Relaxed structures: BaSrSb4O12

Biaxial strain was applied to BaSrSb4O12 in the (001) plane. Positive strain is tensile. Indices refer to the conventional cell of the ordered crystal (P2/m). On the hexagonal axes of the simpler crystal in which Sr and Ba aren't told apart, (001) is of the type {0001}. The atoms and the rest of the lattice relaxed, so that the only stress is the imposed one.

BaSrSb4O12 (P2/m), -0.75% biaxial strain in the (001) plane, relaxed in PBE (VASP):
{"group": "P2/m", "cell": {"a": 5.334, "b": 9.241, "c": 5.715, "beta": 90.06}, "sites": [["Ba", "1a", 0, 0, 0], ["O", "2m", 0.3878, 0, 0.6997], ["O", "2n", 0.1254, 0.5, 0.3008], ["O", "4o", 0.1905, 0.1926, 0.304], ["O", "4o", 0.3106, 0.3121, 0.7022], ["Sb", "2k", 0, 0.3351, 0.5], ["Sb", "2l", 0.5, 0.1684, 0.5], ["Sr", "1e", 0.5, 0.5, 0]]}

BaSrSb4O12 (P2/m), -1.5% biaxial strain in the (001) plane, relaxed in PBE (VASP):
{"group": "P2/m", "cell": {"a": 5.293, "b": 9.171, "c": 5.755, "beta": 90.07}, "sites": [["Ba", "1a", 0, 0, 0], ["O", "2m", 0.3862, 0, 0.6989], ["O", "2n", 0.1269, 0.5, 0.3014], ["O", "4o", 0.1896, 0.1918, 0.3047], ["O", "4o", 0.3114, 0.3128, 0.7015], ["Sb", "2k", 0, 0.3351, 0.5], ["Sb", "2l", 0.5, 0.1683, 0.5], ["Sr", "1e", 0.5, 0.5, 0]]}

BaSrSb4O12 (P2/m), -2.25% biaxial strain in the (001) plane, relaxed in PBE (VASP):
{"group": "P2/m", "cell": {"a": 5.253, "b": 9.101, "c": 5.796, "beta": 90.07}, "sites": [["Ba", "1a", 0, 0, 0], ["O", "2m", 0.3845, 0, 0.698], ["O", "2n", 0.1285, 0.5, 0.302], ["O", "4o", 0.1887, 0.1909, 0.3054], ["O", "4o", 0.3122, 0.3136, 0.7008], ["Sb", "2k", 0, 0.3351, 0.5], ["Sb", "2l", 0.5, 0.1683, 0.5], ["Sr", "1e", 0.5, 0.5, 0]]}

BaSrSb4O12 (P2/m), -2.25% biaxial strain in the (001) plane, other dimensions held, relaxed in PBE (VASP):
{"group": "P2/m", "cell": {"a": 5.253, "b": 9.101, "c": 5.677, "beta": 90.06}, "sites": [["Ba", "1a", 0, 0, 0], ["O", "2m", 0.3864, 0, 0.7018], ["O", "2n", 0.1283, 0.5, 0.2986], ["O", "4o", 0.1893, 0.1916, 0.3021], ["O", "4o", 0.3117, 0.3133, 0.7044], ["Sb", "2k", 0, 0.3353, 0.5], ["Sb", "2l", 0.5, 0.1685, 0.5], ["Sr", "1e", 0.5, 0.5, 0]]}
